Relaxed structures: PbO

In PbO, every O atom was replaced by S or Se. Each began in the structure of PbO, and the atoms and the lattice relaxed within its symmetry.

PbO (P4/nmm), unstable to distortion according to a learned potential, relaxed in LDA (CP2K):
{"group": "P4/nmm", "origin": 2, "cell": {"a": 3.425, "c": 5.958}, "sites": [["O", "2c", 0.25, 0.25, 0.8628], ["Pb", "2c", 0.25, 0.25, 0.2303]]}

PbS (I4/mmm), relaxed in LDA (CP2K):
{"group": "I4/mmm", "cell": {"a": 4.103, "c": 5.825}, "sites": [["Pb", "2b", 0, 0, 0.5], ["S", "2a", 0, 0, 0]]}

PbSe (I4/mmm), relaxed in LDA (CP2K):
{"group": "I4/mmm", "cell": {"a": 4.241, "c": 6.019}, "sites": [["Pb", "2b", 0, 0, 0.5], ["Se", "2a", 0, 0, 0]]}
